Relaxed structures: Au4Cu5Zn

Films of Au4Cu5Zn with (010) faces were cut to different thicknesses. Each has the bulk's composition, and bare surfaces. Indices refer to the conventional cell of the ordered crystal (C2/m). The in-plane lattice was held at the bulk's, and all atoms relaxed.

Au4Cu5Zn (C2/m), relaxed in PBEsol:
{"group": "C2/m", "cell": {"a": 13.825, "b": 3.87, "c": 5.358, "beta": 104.03}, "sites": [["Au", "4i", 0.0951, 0.5, 0.8155], ["Au", "4i", 0.2001, 0, 0.6074], ["Cu", "2a", 0, 0, 0], ["Cu", "4i", 0.0999, 0.5, 0.3031], ["Cu", "4i", 0.1971, 0, 0.1043], ["Zn", "2c", 0, 0, 0.5]]}

The (010) surface of Au4Cu5Zn (C2/m), 3.9 Å film, relaxed in r2SCAN:
20
Lattice="13.6067 0.1143 0 -0.7873 5.3331 0 0 0 14.9318" pbc="T T F"
Au 9.393 0.626 6.41
Au 1.073 1.581 6.417
Au 11.747 3.866 6.417
Au 3.427 4.822 6.41
Zn 6.803 0.057 6.544
Cu 12.055 1.168 6.58
Cu 0.765 4.28 6.58
Cu 3.768 2.175 6.675
Cu 6.41 2.724 6.731
Cu 9.051 3.272 6.675
Cu 0 0 8.201
Cu 2.641 0.549 8.257
Cu 10.178 4.899 8.257
Cu 7.962 1.67 8.352
Zn -0.394 2.667 8.388
Cu 4.858 3.777 8.352
Au 5.337 1.142 8.515
Au 10.624 2.212 8.522
Au 2.196 3.235 8.522
Au 7.482 4.305 8.515

The (010) surface of Au4Cu5Zn (C2/m), 3.9 Å film, relaxed in PBEsol:
20
Lattice="13.5607 0.0473 0 -0.8106 5.2967 0 0 0 14.9318" pbc="T T F"
Au 9.373 0.573 6.434
Au 1.063 1.572 6.44
Au 11.687 3.772 6.44
Au 3.377 4.771 6.434
Zn 6.78 0.024 6.535
Cu 12.018 1.096 6.586
Cu 0.732 4.248 6.586
Cu 3.752 2.137 6.664
Cu 6.375 2.672 6.716
Cu 8.998 3.207 6.664
Cu 0 0 8.216
Cu 2.623 0.535 8.268
Cu 7.918 1.623 8.346
Cu 4.833 3.721 8.346
Cu 10.127 4.809 8.268
Zn -0.405 2.648 8.396
Au 5.312 1.1 8.492
Au 10.562 2.147 8.498
Au 2.188 3.198 8.498
Au 7.438 4.244 8.492

The (010) surface of Au4Cu5Zn (C2/m), 5.8 Å film, relaxed in r2SCAN:
30
Lattice="13.6067 0.1143 0 -0.7873 5.3331 0 0 0 16.8636" pbc="T T F"
Zn 6.803 0.057 6.433
Au 9.378 0.662 6.426
Au 3.441 4.785 6.426
Au 1.077 1.488 6.516
Au 11.742 3.96 6.516
Cu 12.074 1.193 6.63
Cu 3.793 2.107 6.568
Cu 6.41 2.724 6.641
Cu 9.026 3.34 6.568
Cu 0.745 4.255 6.63
Cu 0 0 8.432
Cu 2.67 0.487 8.432
Au 5.366 1.133 8.432
Cu 7.935 1.723 8.432
Au 10.536 2.272 8.432
Zn -0.394 2.667 8.432
Au 2.284 3.176 8.432
Cu 4.885 3.724 8.432
Au 7.454 4.314 8.432
Cu 10.15 4.96 8.432
Cu 12.074 1.193 10.234
Cu 6.41 2.724 10.223
Cu 0.745 4.255 10.234
Au 1.077 1.488 10.348
Cu 3.793 2.107 10.295
Cu 9.026 3.34 10.295
Au 11.742 3.96 10.348
Zn 6.803 0.057 10.43
Au 9.378 0.662 10.437
Au 3.441 4.785 10.437

The (010) surface of Au4Cu5Zn (C2/m), 5.8 Å film, relaxed in PBEsol:
30
Lattice="13.5607 0.0473 0 -0.8106 5.2967 0 0 0 16.8636" pbc="T T F"
Zn 6.78 0.024 6.457
Au 9.362 0.603 6.45
Au 1.07 1.474 6.529
Au 11.68 3.87 6.529
Au 3.388 4.741 6.45
Cu 12.031 1.132 6.633
Cu 3.769 2.082 6.579
Cu 8.981 3.262 6.579
Cu 0.719 4.212 6.633
Cu 6.375 2.672 6.651
Cu 0 0 8.432
Cu 2.65 0.472 8.432
Au 5.331 1.096 8.432
Cu 7.899 1.664 8.432
Au 10.491 2.207 8.432
Zn -0.405 2.648 8.432
Au 2.259 3.137 8.432
Cu 4.851 3.68 8.432
Au 7.42 4.248 8.432
Cu 10.1 4.872 8.432
Cu 12.031 1.132 10.231
Cu 6.375 2.672 10.212
Cu 0.719 4.212 10.231
Au 1.07 1.474 10.334
Cu 3.769 2.082 10.285
Cu 8.981 3.262 10.285
Au 11.68 3.87 10.334
Zn 6.78 0.024 10.407
Au 9.362 0.603 10.413
Au 3.388 4.741 10.413

The (010) surface of Au4Cu5Zn (C2/m), 7.7 Å film, relaxed in r2SCAN:
40
Lattice="13.6067 0.1143 0 -0.7873 5.3331 0 0 0 18.7954" pbc="T T F"
Au 9.363 0.626 6.419
Au 3.456 4.821 6.419
Zn 6.803 0.057 6.492
Au 1.07 1.513 6.461
Au 11.749 3.934 6.461
Cu 12.071 1.173 6.58
Cu 3.81 2.144 6.554
Cu 9.009 3.304 6.554
Cu 0.748 4.275 6.58
Cu 6.41 2.724 6.677
Cu 0 0 8.392
Cu 2.645 0.517 8.36
Au 10.546 2.249 8.399
Zn -0.394 2.667 8.379
Au 2.273 3.198 8.399
Cu 10.174 4.93 8.36
Au 5.329 1.196 8.474
Cu 7.927 1.669 8.471
Cu 4.892 3.778 8.471
Au 7.491 4.251 8.474
Cu 12.089 1.169 10.324
Au 1.081 1.528 10.321
Au 11.738 3.92 10.321
Cu 0.73 4.278 10.324
Zn 6.803 0.057 10.417
Au 9.47 0.589 10.397
Cu 3.765 2.207 10.436
Cu 6.41 2.724 10.404
Cu 9.055 3.241 10.436
Au 3.349 4.859 10.397
Cu 0 0 12.119
Cu 2.6 0.58 12.241
Cu 7.945 1.665 12.215
Cu 4.874 3.782 12.215
Cu 10.22 4.867 12.241
Au 5.339 1.21 12.334
Zn -0.394 2.667 12.303
Au 7.48 4.237 12.334
Au 10.653 2.212 12.376
Au 2.166 3.235 12.376

The (010) surface of Au4Cu5Zn (C2/m), 7.7 Å film, relaxed in PBEsol:
40
Lattice="13.5607 0.0473 0 -0.8106 5.2967 0 0 0 18.7954" pbc="T T F"
Au 9.351 0.562 6.449
Au 3.399 4.782 6.449
Zn 6.78 0.024 6.505
Au 1.064 1.498 6.494
Au 11.686 3.846 6.494
Cu 12.029 1.109 6.6
Cu 3.781 2.122 6.572
Cu 8.969 3.222 6.572
Cu 0.721 4.235 6.6
Cu 6.375 2.672 6.678
Cu 0 0 8.41
Cu 2.631 0.505 8.38
Au 10.501 2.18 8.41
Zn -0.405 2.648 8.396
Au 2.249 3.164 8.41
Cu 10.119 4.839 8.38
Au 5.301 1.157 8.471
Cu 7.893 1.615 8.464
Cu 4.857 3.729 8.464
Au 7.449 4.187 8.471
Cu 12.042 1.104 10.331
Au 1.074 1.515 10.325
Au 11.676 3.829 10.325
Cu 0.708 4.24 10.331
Zn 6.78 0.024 10.4
Au 9.435 0.539 10.386
Cu 3.744 2.167 10.415
Cu 6.375 2.672 10.385
Cu 9.006 3.177 10.415
Au 3.315 4.805 10.386
Cu 0 0 12.117
Cu 2.594 0.55 12.224
Cu 7.907 1.61 12.195
Cu 4.843 3.734 12.195
Cu 10.156 4.794 12.224
Au 5.311 1.174 12.301
Au 10.585 2.157 12.347
Zn -0.405 2.648 12.29
Au 2.165 3.187 12.347
Au 7.439 4.17 12.301
